Computed properties of LaCuAu2 (I4/mmm)

This crystal was built from LaRhAu2 (I4/mmm) by replacing Rh by Cu.

r2SCAN: meta-GGA DFT (our DFT code), gave the structure
HSE06: hybrid DFT (our DFT code), relaxed for itself
PBEsol: plane-wave DFT (our DFT code), relaxed for itself
r2SCAN+SOC: meta-GGA DFT (our DFT code), relaxed for itself

Computing times, on virtual CPUs of a shared AMD EPYC server
Method | k-points | One run
r2SCAN (our DFT code) | 9×9×9 | 34 s on 1 CPU
r2SCAN (GPAW) | 9×9×9 | not given
PBEsol (our DFT code) | 9×9×9 | 13 s on 1 CPU
r2SCAN+SOC (our DFT code) | 9×9×9 | 56 s on 1 CPU
mBEEF (VASP) | 9×9×9 | not given
HSE06 (our DFT code) | 7×7×7 | 34 s on 4 CPUs
One run is the wall time to compute the 4-atom cell from scratch, at fixed geometry with those k-points, plus any analysis of its bands, orbitals and charges, which differs between methods.

The cell's proportions changed by 68% as it relaxed. To within 0.02 Å, the relaxed crystal has the higher symmetry Fm-3m. A machine-learned potential finds that this structure, once disturbed, distorts and gains at least 111 meV per atom. In a test of crystals so near a higher symmetry, about one in twenty had stopped over 1 meV per atom short of its minimum. The Fermi velocity is from interpolated bands, which at times puts it 10 to 20% too low. HSE06 tends to make a metal's bands too wide and its moments too large, so a GGA is often nearer to measurement. The density of states is a broadened average over interpolated bands, and can be 20% or more from the value at the Fermi level itself.

The crystal is tetragonal (I4/mmm). Its primitive cell in extended XYZ format, in Å:
4
Lattice="-4.9548 0 0 0 4.9548 0 2.4774 -2.4774 -3.5051" pbc="T T T"
Cu -2.477 2.477 0
La 0 0 0
Au -2.477 0 -1.753
Au 0 2.477 -1.753

Property | r2SCAN | HSE06 | PBEsol | r2SCAN+SOC
Formation energy (eV/atom) | −0.458 | −0.465 | −0.382 | −0.449
Volume per atom (Å³) | 21.51 | 21.85 | 20.63 | 21.37
Density of states at E_F (states/eV per atom) | 0.39 | 0.43 | 0.41 | 0.40
Highest phonon at Γ (cm⁻¹) | n/a | 133 | 138 | n/a
Mean Fermi velocity (10⁵ m/s) | 6.8 | 7.2 | 6.8 | 6.1

It has no band gap in r2SCAN. It has none in HSE06 either.

At 0 K, PBEsol finds it unstable against strain.